Relaxed structures: Ta3W2V

In Ta3W2V, every Ta atom was replaced by Al, Ti or Nb. Each began in the structure of Ta3W2V, and the atoms and the lattice relaxed within its symmetry.

Ta3W2V (P4/mmm), relaxed in vdW-DF3-opt1 (Quantum ESPRESSO):
{"group": "P4/mmm", "cell": {"a": 3.193, "c": 9.539}, "sites": [["Ta", "1a", 0, 0, 0], ["Ta", "2g", 0, 0, 0.3372], ["V", "1d", 0.5, 0.5, 0.5], ["W", "2h", 0.5, 0.5, 0.1702]]}

Ta3W2V (P4/mmm), relaxed in LDA (GPAW):
{"group": "P4/mmm", "cell": {"a": 3.164, "c": 9.451}, "sites": [["Ta", "1a", 0, 0, 0], ["Ta", "2g", 0, 0, 0.337], ["V", "1d", 0.5, 0.5, 0.5], ["W", "2h", 0.5, 0.5, 0.1701]]}

Al3W2V (P4/mmm), unstable to distortion according to a learned potential, relaxed in PBEsol (our DFT code):
{"group": "P4/mmm", "cell": {"a": 3.296, "c": 8.127}, "sites": [["Al", "1a", 0, 0, 0], ["Al", "2g", 0, 0, 0.3352], ["V", "1d", 0.5, 0.5, 0.5], ["W", "2h", 0.5, 0.5, 0.1689]]}

Al3W2V (P4/mmm), unstable to distortion according to a learned potential, relaxed in LDA (GPAW):
{"group": "P4/mmm", "cell": {"a": 3.273, "c": 8.064}, "sites": [["Al", "1a", 0, 0, 0], ["Al", "2g", 0, 0, 0.3355], ["V", "1d", 0.5, 0.5, 0.5], ["W", "2h", 0.5, 0.5, 0.1694]]}

Ti3W2V (P4/mmm), not the ground state, relaxed in PBEsol (our DFT code) (doubtful):
{"group": "P4/mmm", "cell": {"a": 3.129, "c": 9.337}, "sites": [["Ti", "1a", 0, 0, 0], ["Ti", "2g", 0, 0, 0.3364], ["V", "1d", 0.5, 0.5, 0.5], ["W", "2h", 0.5, 0.5, 0.1718]]}

Ti3W2V (P4/mmm), not the ground state, relaxed in LDA (GPAW) (doubtful):
{"group": "P4/mmm", "cell": {"a": 3.101, "c": 9.232}, "sites": [["Ti", "1a", 0, 0, 0], ["Ti", "2g", 0, 0, 0.3366], ["V", "1d", 0.5, 0.5, 0.5], ["W", "2h", 0.5, 0.5, 0.1719]]}

Ti3W2V (P4/mmm), not the ground state, relaxed in HSE06 (our DFT code) (doubtful):
{"group": "P4/mmm", "cell": {"a": 3.301, "c": 8.639}, "sites": [["Ti", "1a", 0, 0, 0], ["Ti", "2g", 0, 0, 0.3407], ["V", "1d", 0.5, 0.5, 0.5], ["W", "2h", 0.5, 0.5, 0.1811]]}

Nb3W2V (P4/mmm), relaxed in PBEsol (our DFT code):
{"group": "P4/mmm", "cell": {"a": 3.185, "c": 9.534}, "sites": [["Nb", "1a", 0, 0, 0], ["Nb", "2g", 0, 0, 0.3368], ["V", "1d", 0.5, 0.5, 0.5], ["W", "2h", 0.5, 0.5, 0.1697]]}

Nb3W2V (P4/mmm), relaxed in vdW-DF3-opt1 (Quantum ESPRESSO):
{"group": "P4/mmm", "cell": {"a": 3.192, "c": 9.542}, "sites": [["Nb", "1a", 0, 0, 0], ["Nb", "2g", 0, 0, 0.3371], ["V", "1d", 0.5, 0.5, 0.5], ["W", "2h", 0.5, 0.5, 0.1698]]}

Nb3W2V (P4/mmm), relaxed in LDA (GPAW):
{"group": "P4/mmm", "cell": {"a": 3.16, "c": 9.441}, "sites": [["Nb", "1a", 0, 0, 0], ["Nb", "2g", 0, 0, 0.3369], ["V", "1d", 0.5, 0.5, 0.5], ["W", "2h", 0.5, 0.5, 0.1698]]}

Nb3W2V (P4/mmm), relaxed in HSE06 (our DFT code):
{"group": "P4/mmm", "cell": {"a": 3.212, "c": 9.482}, "sites": [["Nb", "1a", 0, 0, 0], ["Nb", "2g", 0, 0, 0.3369], ["V", "1d", 0.5, 0.5, 0.5], ["W", "2h", 0.5, 0.5, 0.1705]]}

Al3W2V (P4/mmm), held on the lattice of Ta3W2V, spin-polarized, relaxed in r2SCAN (our DFT code):
{"group": "P4/mmm", "cell": {"a": 3.214, "c": 9.565}, "sites": [["Al", "1a", 0, 0, 0], ["Al", "2g", 0, 0, 0.3087], ["V", "1d", 0.5, 0.5, 0.5], ["W", "2h", 0.5, 0.5, 0.1373]]}

Al3W2V (P4/mmm), held on the lattice of Ta3W2V, spin-polarized, relaxed in PBEsol (our DFT code):
{"group": "P4/mmm", "cell": {"a": 3.191, "c": 9.523}, "sites": [["Al", "1a", 0, 0, 0], ["Al", "2g", 0, 0, 0.3337], ["V", "1d", 0.5, 0.5, 0.5], ["W", "2h", 0.5, 0.5, 0.1669]]}

Al3W2V (P4/mmm), held on the lattice of Ta3W2V, spin-polarized, relaxed in LDA (GPAW) (doubtful):
{"group": "P4/mmm", "cell": {"a": 3.164, "c": 9.451}, "sites": [["Al", "1a", 0, 0, 0], ["Al", "2g", 0, 0, 0.3196], ["V", "1d", 0.5, 0.5, 0.5], ["W", "2h", 0.5, 0.5, 0.1431]]}

Al3W2V (P4/mmm), held on the lattice of Ta3W2V, spin-polarized, relaxed in HSE06 (our DFT code):
{"group": "P4/mmm", "cell": {"a": 3.211, "c": 9.583}, "sites": [["Al", "1a", 0, 0, 0], ["Al", "2g", 0, 0, 0.308], ["V", "1d", 0.5, 0.5, 0.5], ["W", "2h", 0.5, 0.5, 0.1345]]}
